Relaxed structures: HfTi2PdNi3As4

In HfTi2PdNi3As4, every As atom was replaced by P or Sb. Each began in the structure of HfTi2PdNi3As4, and the atoms and the lattice relaxed within its symmetry.

HfTi2PdNi3As4 (Pm), relaxed in PBEsol (our DFT code):
{"group": "Pm", "cell": {"a": 6.239, "b": 3.727, "c": 7.197, "beta": 90.15}, "sites": [["As", "1a", 0.2212, 0, 0.6673], ["As", "1a", 0.712, 0, 0.4192], ["As", "1b", 0.234, 0.5, 0.2099], ["As", "1b", 0.7088, 0.5, 0.9345], ["Hf", "1a", 0.999, 0, 0], ["Ni", "1a", 0.0901, 0, 0.3676], ["Ni", "1a", 0.6216, 0, 0.7458], ["Ni", "1b", 0.8402, 0.5, 0.2528], ["Pd", "1b", 0.3219, 0.5, 0.8785], ["Ti", "1b", 0.4452, 0.5, 0.5002], ["Ti", "1b", 0.9297, 0.5, 0.6187]]}

HfTi2PdNi3As4 (Pm), relaxed in MS-B86bl (VASP):
{"group": "Pm", "cell": {"a": 6.288, "b": 3.744, "c": 7.217, "beta": 90.18}, "sites": [["As", "1a", 0.2227, 0, 0.6683], ["As", "1a", 0.7131, 0, 0.4176], ["As", "1b", 0.2318, 0.5, 0.2095], ["As", "1b", 0.7076, 0.5, 0.9355], ["Hf", "1a", 0.9982, 0, 0.9999], ["Ni", "1a", 0.089, 0, 0.3682], ["Ni", "1a", 0.6214, 0, 0.7467], ["Ni", "1b", 0.8411, 0.5, 0.2508], ["Pd", "1b", 0.3221, 0.5, 0.8794], ["Ti", "1b", 0.4466, 0.5, 0.4996], ["Ti", "1b", 0.9301, 0.5, 0.619]]}

HfTi2PdNi3As4 (Pm), relaxed in HSE06 (our DFT code):
{"group": "Pm", "cell": {"a": 6.293, "b": 3.736, "c": 7.213, "beta": 90.21}, "sites": [["As", "1a", 0.2203, 0, 0.6682], ["As", "1a", 0.7109, 0, 0.4207], ["As", "1b", 0.2308, 0.5, 0.2123], ["As", "1b", 0.7139, 0.5, 0.9293], ["Hf", "1a", 0.0009, 0, 0.0028], ["Ni", "1a", 0.0882, 0, 0.3703], ["Ni", "1a", 0.6222, 0, 0.7447], ["Ni", "1b", 0.8366, 0.5, 0.2516], ["Pd", "1b", 0.3246, 0.5, 0.8806], ["Ti", "1b", 0.4449, 0.5, 0.4999], ["Ti", "1b", 0.9303, 0.5, 0.6141]]}

HfTi2PdNi3As4 (Pm), relaxed in HSE03 (our DFT code):
{"group": "Pm", "cell": {"a": 6.296, "b": 3.74, "c": 7.222, "beta": 90.2}, "sites": [["As", "1a", 0.2205, 0, 0.6682], ["As", "1a", 0.7112, 0, 0.4207], ["As", "1b", 0.2307, 0.5, 0.2121], ["As", "1b", 0.7136, 0.5, 0.9295], ["Hf", "1a", 0.0008, 0, 0.0026], ["Ni", "1a", 0.0884, 0, 0.3701], ["Ni", "1a", 0.6223, 0, 0.7448], ["Ni", "1b", 0.8366, 0.5, 0.2516], ["Pd", "1b", 0.3245, 0.5, 0.8806], ["Ti", "1b", 0.4447, 0.5, 0.4998], ["Ti", "1b", 0.9303, 0.5, 0.6145]]}

HfTi2PdNi3P4 (Pm), relaxed in PBEsol (our DFT code):
{"group": "Pm", "cell": {"a": 6.092, "b": 3.6, "c": 6.966, "beta": 90.0}, "sites": [["Hf", "1a", 0.0056, 0, 0.9953], ["Ni", "1a", 0.3804, 0, 0.7465], ["Ni", "1a", 0.9028, 0, 0.371], ["Ni", "1b", 0.1717, 0.5, 0.253], ["P", "1a", 0.277, 0, 0.4269], ["P", "1a", 0.7713, 0, 0.6678], ["P", "1b", 0.292, 0.5, 0.9327], ["P", "1b", 0.783, 0.5, 0.2083], ["Pd", "1b", 0.6712, 0.5, 0.8809], ["Ti", "1b", 0.065, 0.5, 0.6239], ["Ti", "1b", 0.5564, 0.5, 0.4882]]}

HfTi2PdNi3P4 (Pm), relaxed in MS-B86bl (VASP):
{"group": "Pm", "cell": {"a": 6.139, "b": 3.619, "c": 6.999, "beta": 90.03}, "sites": [["Hf", "1a", 0.9947, 0, 0.9957], ["Ni", "1a", 0.0946, 0, 0.3707], ["Ni", "1a", 0.6189, 0, 0.7475], ["Ni", "1b", 0.8314, 0.5, 0.2521], ["P", "1a", 0.2286, 0, 0.6685], ["P", "1a", 0.7225, 0, 0.4258], ["P", "1b", 0.2163, 0.5, 0.2078], ["P", "1b", 0.7084, 0.5, 0.9337], ["Pd", "1b", 0.3292, 0.5, 0.8812], ["Ti", "1b", 0.4444, 0.5, 0.4882], ["Ti", "1b", 0.9348, 0.5, 0.6233]]}

HfTi2PdNi3P4 (Pm), relaxed in HSE06 (our DFT code):
{"group": "Pm", "cell": {"a": 6.133, "b": 3.611, "c": 6.985, "beta": 90.12}, "sites": [["Hf", "1a", 0.9962, 0, 0.998], ["Ni", "1a", 0.0963, 0, 0.3729], ["Ni", "1a", 0.6208, 0, 0.7457], ["Ni", "1b", 0.8249, 0.5, 0.2524], ["P", "1a", 0.2269, 0, 0.668], ["P", "1a", 0.7216, 0, 0.4285], ["P", "1b", 0.2155, 0.5, 0.2107], ["P", "1b", 0.7125, 0.5, 0.9278], ["Pd", "1b", 0.3304, 0.5, 0.8821], ["Ti", "1b", 0.4433, 0.5, 0.4885], ["Ti", "1b", 0.935, 0.5, 0.6199]]}

HfTi2PdNi3P4 (Pm), relaxed in HSE03 (our DFT code):
{"group": "Pm", "cell": {"a": 6.136, "b": 3.614, "c": 6.991, "beta": 90.1}, "sites": [["Hf", "1a", 0.9961, 0, 0.9977], ["Ni", "1a", 0.0966, 0, 0.3728], ["Ni", "1a", 0.6209, 0, 0.7458], ["Ni", "1b", 0.8247, 0.5, 0.2523], ["P", "1a", 0.2272, 0, 0.668], ["P", "1a", 0.722, 0, 0.4285], ["P", "1b", 0.2152, 0.5, 0.2106], ["P", "1b", 0.7124, 0.5, 0.9279], ["Pd", "1b", 0.3305, 0.5, 0.8823], ["Ti", "1b", 0.4432, 0.5, 0.4883], ["Ti", "1b", 0.935, 0.5, 0.6203]]}

HfTi2PdNi3Sb4 (Pm), relaxed in PBEsol (our DFT code):
{"group": "Pm", "cell": {"a": 6.645, "b": 4.108, "c": 7.277, "beta": 90.86}, "sites": [["Hf", "1a", 0.9853, 0, 0.0263], ["Ni", "1a", 0.0332, 0, 0.3866], ["Ni", "1a", 0.7933, 0, 0.7005], ["Ni", "1b", 0.832, 0.5, 0.2342], ["Pd", "1b", 0.2777, 0.5, 0.9046], ["Sb", "1a", 0.2252, 0, 0.6911], ["Sb", "1a", 0.6561, 0, 0.3626], ["Sb", "1b", 0.2234, 0.5, 0.2544], ["Sb", "1b", 0.682, 0.5, 0.9007], ["Ti", "1b", 0.4783, 0.5, 0.5583], ["Ti", "1b", 0.9373, 0.5, 0.5752]]}

HfTi2PdNi3Sb4 (Pm), relaxed in MS-B86bl (VASP):
{"group": "Pm", "cell": {"a": 6.681, "b": 4.13, "c": 7.307, "beta": 90.9}, "sites": [["Hf", "1a", 0.984, 0, 0.0266], ["Ni", "1a", 0.0355, 0, 0.3865], ["Ni", "1a", 0.7942, 0, 0.703], ["Ni", "1b", 0.831, 0.5, 0.2325], ["Pd", "1b", 0.2779, 0.5, 0.9039], ["Sb", "1a", 0.2254, 0, 0.6927], ["Sb", "1a", 0.6591, 0, 0.3635], ["Sb", "1b", 0.2221, 0.5, 0.2522], ["Sb", "1b", 0.6806, 0.5, 0.9012], ["Ti", "1b", 0.4765, 0.5, 0.5568], ["Ti", "1b", 0.9373, 0.5, 0.5755]]}

HfTi2PdNi3Sb4 (Pm), relaxed in HSE06 (our DFT code):
{"group": "Pm", "cell": {"a": 6.614, "b": 4.132, "c": 7.396, "beta": 90.55}, "sites": [["Hf", "1a", 0.9823, 0, 0.032], ["Ni", "1a", 0.0459, 0, 0.3861], ["Ni", "1a", 0.8007, 0, 0.7043], ["Ni", "1b", 0.8263, 0.5, 0.2311], ["Pd", "1b", 0.2823, 0.5, 0.9048], ["Sb", "1a", 0.2151, 0, 0.6962], ["Sb", "1a", 0.6644, 0, 0.3739], ["Sb", "1b", 0.2221, 0.5, 0.2498], ["Sb", "1b", 0.6861, 0.5, 0.8944], ["Ti", "1b", 0.4668, 0.5, 0.5556], ["Ti", "1b", 0.9316, 0.5, 0.5663]]}

HfTi2PdNi3Sb4 (Pm), relaxed in HSE03 (our DFT code):
{"group": "Pm", "cell": {"a": 6.625, "b": 4.135, "c": 7.4, "beta": 90.62}, "sites": [["Hf", "1a", 0.9825, 0, 0.0316], ["Ni", "1a", 0.0453, 0, 0.3859], ["Ni", "1a", 0.7997, 0, 0.7043], ["Ni", "1b", 0.8268, 0.5, 0.2315], ["Pd", "1b", 0.2819, 0.5, 0.9048], ["Sb", "1a", 0.2157, 0, 0.6956], ["Sb", "1a", 0.6643, 0, 0.3735], ["Sb", "1b", 0.2221, 0.5, 0.2499], ["Sb", "1b", 0.686, 0.5, 0.8947], ["Ti", "1b", 0.4674, 0.5, 0.5557], ["Ti", "1b", 0.9318, 0.5, 0.567]]}

HfTi2PdNi3P4 (Pm), held on the lattice of HfTi2PdNi3As4, relaxed in r2SCAN (our DFT code):
{"group": "Pm", "cell": {"a": 6.317, "b": 3.749, "c": 7.22, "beta": 90.35}, "sites": [["Hf", "1a", 0.9954, 0, 0.9974], ["Ni", "1a", 0.0904, 0, 0.3734], ["Ni", "1a", 0.6244, 0, 0.7433], ["Ni", "1b", 0.8339, 0.5, 0.2569], ["P", "1a", 0.228, 0, 0.6685], ["P", "1a", 0.7241, 0, 0.4309], ["P", "1b", 0.2054, 0.5, 0.213], ["P", "1b", 0.7161, 0.5, 0.9214], ["Pd", "1b", 0.3271, 0.5, 0.8813], ["Ti", "1b", 0.4415, 0.5, 0.4888], ["Ti", "1b", 0.9372, 0.5, 0.6195]]}

HfTi2PdNi3P4 (Pm), held on the lattice of HfTi2PdNi3As4, relaxed in PBEsol (our DFT code):
{"group": "Pm", "cell": {"a": 6.239, "b": 3.728, "c": 7.197, "beta": 90.15}, "sites": [["Hf", "1a", 0.9943, 0, 0.9964], ["Ni", "1a", 0.0945, 0, 0.3726], ["Ni", "1a", 0.6212, 0, 0.7444], ["Ni", "1b", 0.833, 0.5, 0.2559], ["P", "1a", 0.2292, 0, 0.6686], ["P", "1a", 0.7257, 0, 0.4311], ["P", "1b", 0.2086, 0.5, 0.2108], ["P", "1b", 0.7123, 0.5, 0.9236], ["Pd", "1b", 0.3263, 0.5, 0.88], ["Ti", "1b", 0.4416, 0.5, 0.4895], ["Ti", "1b", 0.937, 0.5, 0.6215]]}

HfTi2PdNi3P4 (Pm), held on the lattice of HfTi2PdNi3As4, relaxed in MS-B86bl (VASP):
{"group": "Pm", "cell": {"a": 6.287, "b": 3.744, "c": 7.217, "beta": 90.18}, "sites": [["Hf", "1a", 0.9949, 0, 0.9966], ["Ni", "1a", 0.0921, 0, 0.3715], ["Ni", "1a", 0.6208, 0, 0.7457], ["Ni", "1b", 0.8351, 0.5, 0.256], ["P", "1a", 0.2287, 0, 0.6692], ["P", "1a", 0.7246, 0, 0.43], ["P", "1b", 0.2086, 0.5, 0.2095], ["P", "1b", 0.7132, 0.5, 0.9258], ["Pd", "1b", 0.3269, 0.5, 0.8798], ["Ti", "1b", 0.4421, 0.5, 0.4892], ["Ti", "1b", 0.9367, 0.5, 0.6209]]}

HfTi2PdNi3P4 (Pm), held on the lattice of HfTi2PdNi3As4, relaxed in HSE06 (our DFT code):
{"group": "Pm", "cell": {"a": 6.293, "b": 3.736, "c": 7.213, "beta": 90.21}, "sites": [["Hf", "1a", 0.997, 0, 0.9992], ["Ni", "1a", 0.0931, 0, 0.3748], ["Ni", "1a", 0.6241, 0, 0.7437], ["Ni", "1b", 0.8295, 0.5, 0.256], ["P", "1a", 0.2262, 0, 0.6682], ["P", "1a", 0.723, 0, 0.4332], ["P", "1b", 0.2069, 0.5, 0.2136], ["P", "1b", 0.7189, 0.5, 0.9188], ["Pd", "1b", 0.3281, 0.5, 0.8808], ["Ti", "1b", 0.4409, 0.5, 0.4894], ["Ti", "1b", 0.9359, 0.5, 0.6167]]}

HfTi2PdNi3P4 (Pm), held on the lattice of HfTi2PdNi3As4, relaxed in HSE03 (our DFT code):
{"group": "Pm", "cell": {"a": 6.296, "b": 3.74, "c": 7.221, "beta": 90.21}, "sites": [["Hf", "1a", 0.9969, 0, 0.9989], ["Ni", "1a", 0.0933, 0, 0.3747], ["Ni", "1a", 0.6241, 0, 0.7438], ["Ni", "1b", 0.8294, 0.5, 0.2559], ["P", "1a", 0.2265, 0, 0.6682], ["P", "1a", 0.7235, 0, 0.4332], ["P", "1b", 0.2064, 0.5, 0.2135], ["P", "1b", 0.7187, 0.5, 0.9188], ["Pd", "1b", 0.3281, 0.5, 0.881], ["Ti", "1b", 0.4407, 0.5, 0.4893], ["Ti", "1b", 0.936, 0.5, 0.6171]]}
